Relaxed structures: Mn5CuSe6

In Mn5CuSe6, every Mn atom was replaced by Fe or Ni. Each began in the structure of Mn5CuSe6, and the atoms and the lattice relaxed within its symmetry.

Mn5CuSe6 (R-3), spin-polarized, not the ground state, relaxed in LDA (CP2K):
{"group": "R-3", "cell": {"a": 6.482, "c": 16.65}, "sites": [["Cu", "3a", 0, 0, 0], ["Mn", "3b", 0, 0, 0.5], ["Mn", "6c", 0, 0, 0.1667], ["Mn", "6c", 0, 0, 0.3338], ["Se", "18f", 0.0008, 0.3351, 0.9174]]}

Ni5CuSe6 (R-3), relaxed in LDA (CP2K):
{"group": "R-3", "cell": {"a": 6.355, "c": 15.036}, "sites": [["Cu", "3a", 0, 0, 0], ["Ni", "3b", 0, 0, 0.5], ["Ni", "6c", 0, 0, 0.1639], ["Ni", "6c", 0, 0, 0.3326], ["Se", "18f", 0.0022, 0.6585, 0.9147]]}

Fe5CuSe6 (R-3), held on the lattice of Mn5CuSe6, spin-polarized, relaxed in PBE (VASP) (doubtful):
{"group": "R-3", "cell": {"a": 6.636, "c": 17.641}, "sites": [["Cu", "3a", 0, 0, 0], ["Fe", "3b", 0, 0, 0.5], ["Fe", "6c", 0, 0, 0.1777], ["Fe", "6c", 0, 0, 0.3156], ["Se", "18f", 0.0042, 0.3453, 0.2496]]}
